Relaxed structures: Mn3Ni3AsP2

In Mn3Ni3AsP2, one Ni atom in 9 was replaced by Al or Cu. All runs used one cell of 27 atoms, in which the atoms and the lattice relaxed.

Al substituting for Ni in Mn3Ni3AsP2 (P-6), 1 in 9, spin-polarized, not the ground state, relaxed in PBE:
27
Lattice="-3.0197 5.1854 3.4535 -3.0222 -5.185 3.4505 6.0474 0.0025 3.4568" pbc="T T T"
As 0.02 0.027 1.701
Ni 2.29 0.423 1.73
Mn -2.426 -3.331 3.375
Mn -1.86 -0.347 3.447
Mn 1.312 -1.498 3.51
Mn 4.124 -0.33 3.452
P -2.978 1.742 3.459
P 2.908 1.74 3.524
Mn 0.584 1.861 3.468
Mn -1.661 3.696 3.464
P -3.025 -1.752 5.132
Ni -3.724 0.374 5.127
Ni -3.759 3.056 5.147
Al 1.495 -3.442 5.177
Ni -0.804 -2.167 5.165
P 3.117 -1.638 5.179
As 0.007 -0.011 5.212
Ni 2.266 0.425 5.232
Ni -1.484 1.741 5.222
Ni 4.545 1.756 5.159
Ni 2.197 3.032 5.232
P -0.015 3.465 5.224
Mn 1.318 -1.535 6.837
P -3.124 1.728 6.835
Mn -1.941 -0.396 6.909
Mn 0.597 1.86 6.98
As 0.091 -0.072 8.613

Cu substituting for Ni in Mn3Ni3AsP2 (P-6), 1 in 9, spin-polarized, not the ground state, relaxed in PBE:
27
Lattice="-2.9924 5.1617 3.4867 -3.0026 -5.1677 3.4869 5.996 0.0059 3.4877" pbc="T T T"
Ni -0.758 -2.139 1.73
As 0.006 0.014 1.731
Ni 2.26 0.411 1.741
Ni -1.488 1.75 1.734
Mn -2.393 -3.31 3.454
Mn 1.29 -1.457 3.501
Mn -1.883 -0.372 3.486
Mn 4.087 -0.362 3.489
P -2.982 1.722 3.491
P 2.947 1.723 3.516
Mn 0.602 1.843 3.494
Mn -1.681 3.696 3.488
Cu 1.498 -3.43 5.225
Ni -0.79 -2.164 5.229
P -2.997 -1.735 5.216
P 3.039 -1.685 5.228
As 0.001 -0.008 5.245
Ni -3.713 0.386 5.21
Ni -1.475 1.746 5.247
Ni 2.201 3.011 5.248
P -0.001 3.449 5.247
Ni 2.257 0.408 5.254
P -3.041 1.719 6.943
Mn 1.298 -1.477 6.958
Mn -1.922 -0.391 6.973
Mn 0.62 1.847 7.001
As 0.039 -0.035 8.714
